Cu2Ga (P-3m1)

This crystal was built from Cu2Al (P-3m1) by replacing Al by Ga.

How was it computed?
Our DFT code relaxed the cell in r2SCAN, with our DFT code's soft PAW datasets, plane waves to 500 eV, Gaussian smearing of 0.1 eV. A copy was also relaxed with the hybrid HSE06 (our DFT code), PBEsol (our DFT code) and the machine-learned potential PET-OMAD-S.

Computing times, on virtual CPUs of a shared AMD EPYC server
Method | k-points | One run
r2SCAN (our DFT code) | 10×10×7 | 32 s on 1 CPU
r2SCAN (GPAW) | 10×10×7 | not given
PBEsol (our DFT code) | 10×10×7 | 22 s on 1 CPU
r2SCAN+SOC (our DFT code) | 10×10×7 | 43 s on 2 CPUs
MS-PBEl (VASP) | 10×10×7 | not given
HSE06 (our DFT code) | 8×8×6 | 37 s on 4 CPUs
PET-OMAD-S | n/a | under 1 s on 1 CPU
One run is the wall time to compute the 6-atom cell from scratch, at fixed geometry with those k-points, plus any analysis of its bands, orbitals and charges, which differs between methods.

A machine-learned potential finds that this structure, once disturbed, distorts and gains at least 19 meV per atom. HSE06 tends to make a metal's bands too wide and its moments too large, so a GGA is often nearer to measurement. The density of states is a broadened average over interpolated bands, and can be 20% or more from the value at the Fermi level itself. A review of the runs doubts the density of states from MS-PBEl (VASP), as this method may have relaxed the cell to another structure than the given one.

Where are the atoms?
The crystal is trigonal (P-3m1). Its primitive cell in extended XYZ format, in Å:
6
Lattice="4.1297 0 0 -2.0649 3.5764 0 0 0 5.0724" pbc="T T T"
Ga 0 2.384 3.548
Ga 2.065 1.192 1.525
Cu 0 0 0
Cu 0 0 2.536
Cu 0 2.384 0.977
Cu 2.065 1.192 4.096

What is known of its stability?
At 0 K, PBEsol finds no imaginary vibration at the zone centre, though PET-OMAD-S finds almost no stiffness against one strain.

What does the calculation predict?
Property | r2SCAN | HSE06 | PBEsol | PET-OMAD-S
Formation energy (eV/atom) | −0.080 | −0.122 | −0.100 | −0.096
Volume per atom (Å³) | 12.49 | 12.91 | 12.37 | 12.38
Bulk modulus (GPa) | n/a | 118 | 141 | n/a
Density of states at E_F (states/eV per atom) | 0.21 | 0.18 | 0.22 | n/a
Highest phonon at Γ (cm⁻¹) | n/a | 205 | 223 | 215

It has no band gap in r2SCAN. It has none in HSE06 either.